Relaxed structures: Hf4Al3

In Hf4Al3, every Hf atom was replaced by Sc or Zr. Each began in the structure of Hf4Al3, and the atoms and the lattice relaxed within its symmetry.

Hf4Al3 (P6/mmm), relaxed in optB88-vdW (VASP):
{"group": "P6/mmm", "cell": {"a": 5.341, "c": 5.411}, "sites": [["Al", "3g", 0, 0.5, 0.5], ["Hf", "2c", "1/3", "2/3", 0], ["Hf", "2e", 0, 0, 0.2409]]}

Hf4Al3 (P6/mmm), relaxed in r2SCAN+rVV10 (our DFT code):
{"group": "P6/mmm", "cell": {"a": 5.321, "c": 5.392}, "sites": [["Al", "3g", 0, 0.5, 0.5], ["Hf", "2c", "1/3", "2/3", 0], ["Hf", "2e", 0, 0, 0.2404]]}

Hf4Al3 (P6/mmm), relaxed in TM (VASP):
{"group": "P6/mmm", "cell": {"a": 5.301, "c": 5.382}, "sites": [["Al", "3g", 0, 0.5, 0.5], ["Hf", "2c", "1/3", "2/3", 0], ["Hf", "2e", 0, 0, 0.2409]]}

Hf4Al3 (P6/mmm), relaxed in HSE06 (our DFT code):
{"group": "P6/mmm", "cell": {"a": 5.348, "c": 5.435}, "sites": [["Al", "3g", 0, 0.5, 0.5], ["Hf", "2c", "1/3", "2/3", 0], ["Hf", "2e", 0, 0, 0.2403]]}

Hf4Al3 (P6/mmm), relaxed in LDA (SIESTA):
{"group": "P6/mmm", "cell": {"a": 5.25, "c": 5.284}, "sites": [["Al", "3g", 0, 0.5, 0.5], ["Hf", "2c", "1/3", "2/3", 0], ["Hf", "2e", 0, 0, 0.241]]}

Sc4Al3 (P6/mmm), relaxed in PBEsol (our DFT code):
{"group": "P6/mmm", "cell": {"a": 5.447, "c": 5.38}, "sites": [["Al", "3g", 0, 0.5, 0.5], ["Sc", "2c", "1/3", "2/3", 0], ["Sc", "2e", 0, 0, 0.257]]}

Sc4Al3 (P6/mmm), relaxed in optB88-vdW (VASP):
{"group": "P6/mmm", "cell": {"a": 5.47, "c": 5.427}, "sites": [["Al", "3g", 0, 0.5, 0.5], ["Sc", "2c", "1/3", "2/3", 0], ["Sc", "2e", 0, 0, 0.2563]]}

Sc4Al3 (P6/mmm), relaxed in r2SCAN+rVV10 (our DFT code):
{"group": "P6/mmm", "cell": {"a": 5.456, "c": 5.461}, "sites": [["Al", "3g", 0, 0.5, 0.5], ["Sc", "2c", "1/3", "2/3", 0], ["Sc", "2e", 0, 0, 0.2565]]}

Sc4Al3 (P6/mmm), relaxed in TM (VASP):
{"group": "P6/mmm", "cell": {"a": 5.438, "c": 5.461}, "sites": [["Al", "3g", 0, 0.5, 0.5], ["Sc", "2c", "1/3", "2/3", 0], ["Sc", "2e", 0, 0, 0.2556]]}

Sc4Al3 (P6/mmm), relaxed in HSE06 (our DFT code):
{"group": "P6/mmm", "cell": {"a": 5.46, "c": 5.542}, "sites": [["Al", "3g", 0, 0.5, 0.5], ["Sc", "2c", "1/3", "2/3", 0], ["Sc", "2e", 0, 0, 0.2567]]}

Sc4Al3 (P6/mmm), relaxed in LDA (SIESTA):
{"group": "P6/mmm", "cell": {"a": 5.395, "c": 5.293}, "sites": [["Al", "3g", 0, 0.5, 0.5], ["Sc", "2c", "1/3", "2/3", 0], ["Sc", "2e", 0, 0, 0.2568]]}

Zr4Al3 (P6/mmm), relaxed in PBEsol (our DFT code):
{"group": "P6/mmm", "cell": {"a": 5.397, "c": 5.334}, "sites": [["Al", "3g", 0, 0.5, 0.5], ["Zr", "2c", "1/3", "2/3", 0], ["Zr", "2e", 0, 0, 0.2401]]}

Zr4Al3 (P6/mmm), relaxed in HSE06 (our DFT code):
{"group": "P6/mmm", "cell": {"a": 5.439, "c": 5.354}, "sites": [["Al", "3g", 0, 0.5, 0.5], ["Zr", "2c", "1/3", "2/3", 0], ["Zr", "2e", 0, 0, 0.2385]]}
